Computed properties of CuFeCl4 (C2/m)

The starting structure is that of NiCl2 (R-3m), with Ni replaced by equal parts of Cu and Fe in one ordered arrangement.

The geometry is from rev-vdW-DF2 (VASP, 500 eV cutoff) under symmetry constraints.

Computing times, on virtual CPUs of a shared server
Method | k-points | One run
rev-vdW-DF2 (VASP) | 12×12×6 | 4.3 min on 16 CPUs
One run is the wall time to compute the 6-atom cell from scratch, at fixed geometry with those k-points, plus any analysis of its bands, orbitals and charges, which differs between methods.

The density of states is a broadened average over interpolated bands, and can be 20% or more from the value at the Fermi level itself. rev-vdW-DF2 often misses the gap of magnetic compounds like this one. The spins were started parallel, and another order may lie lower.

The crystal is monoclinic (C2/m). Its primitive cell in extended XYZ format, in Å:
6
Lattice="5.7992 -1.7187 0.0806 5.7992 1.7187 0.0806 -0.9156 0 6.2417" pbc="T T T"
Cl 4.384 0 0.935
Cl 1.082 0 2.437
Cl 9.601 0 3.966
Cl 6.299 0 5.468
Fe 5.341 0 3.201
Cu 0 0 0

Formation energy (eV/atom): rev-vdW-DF2 gives −0.775
Spin moment per atom (μB): rev-vdW-DF2 gives 0.83
Volume per atom (Å³): rev-vdW-DF2 gives 20.78
Density of states at E_F (states/eV per atom): rev-vdW-DF2 gives 0.61

It has no band gap in rev-vdW-DF2, and the states at the Fermi level are mainly Fe d and Cu d.